Relaxed structures: SnO2

In SnO2, one O atom in 16 was replaced by P or As. All runs used one cell of 24 atoms, in which the atoms and the lattice relaxed.

P substituting for O in SnO2 (Pa-3), 1 in 16, relaxed in r2SCAN:
{"group": "R3", "cell": {"a": 7.54, "c": 17.505}, "sites": [["O", "3a", 0, 0, 0.1707], ["O", "3a", 0, 0, 0.3248], ["O", "3a", 0, 0, 0.7008], ["O", "9b", 0.0332, 0.2579, 0.4428], ["O", "9b", 0.0493, 0.2778, 0.9421], ["O", "9b", 0.1081, 0.7045, 0.7206], ["O", "9b", 0.1161, 0.7164, 0.2279], ["P", "3a", 0, 0, 0.7967], ["Sn", "3a", 0, 0, 0.5015], ["Sn", "3a", 0, 0, 0.9972], ["Sn", "9b", 0.0181, 0.5118, 0.0019], ["Sn", "9b", 0.1727, 0.8168, 0.8341]]}

P substituting for O in SnO2 (Pa-3), 1 in 16, relaxed in PBEsol:
{"group": "R3", "cell": {"a": 7.551, "c": 17.538}, "sites": [["O", "3a", 0, 0, 0.1705], ["O", "3a", 0, 0, 0.325], ["O", "3a", 0, 0, 0.7007], ["O", "9b", 0.0348, 0.2601, 0.4431], ["O", "9b", 0.0494, 0.2774, 0.9422], ["O", "9b", 0.1077, 0.7045, 0.7205], ["O", "9b", 0.1171, 0.7168, 0.2277], ["P", "3a", 0, 0, 0.7965], ["Sn", "3a", 0, 0, 0.501], ["Sn", "3a", 0, 0, 0.9973], ["Sn", "9b", 0.0178, 0.5111, 0.0019], ["Sn", "9b", 0.1707, 0.8152, 0.8343]]}

As substituting for O in SnO2 (Pa-3), 1 in 16, relaxed in r2SCAN:
{"group": "R3", "cell": {"a": 7.578, "c": 17.521}, "sites": [["As", "3a", 0, 0, 0.2002], ["O", "3a", 0, 0, 0.3069], ["O", "3a", 0, 0, 0.6752], ["O", "3a", 0, 0, 0.8289], ["O", "9b", 0.038, 0.7762, 0.9455], ["O", "9b", 0.053, 0.783, 0.4395], ["O", "9b", 0.1042, 0.3884, 0.7241], ["O", "9b", 0.1094, 0.4094, 0.2239], ["Sn", "3a", 0, 0, 0.0025], ["Sn", "3a", 0, 0, 0.4987], ["Sn", "9b", 0.0279, 0.518, 0.4983], ["Sn", "9b", 0.1717, 0.8217, 0.3312]]}

As substituting for O in SnO2 (Pa-3), 1 in 16, relaxed in PBEsol:
{"group": "R3", "cell": {"a": 7.592, "c": 17.555}, "sites": [["As", "3a", 0, 0, 0.7995], ["O", "3a", 0, 0, 0.1708], ["O", "3a", 0, 0, 0.325], ["O", "3a", 0, 0, 0.6928], ["O", "9b", 0.0349, 0.2596, 0.4432], ["O", "9b", 0.0493, 0.2777, 0.9426], ["O", "9b", 0.1089, 0.7048, 0.7209], ["O", "9b", 0.1177, 0.7203, 0.2271], ["Sn", "3a", 0, 0, 0.5007], ["Sn", "3a", 0, 0, 0.9976], ["Sn", "9b", 0.0163, 0.5107, 0.0021], ["Sn", "9b", 0.1739, 0.8129, 0.8353]]}
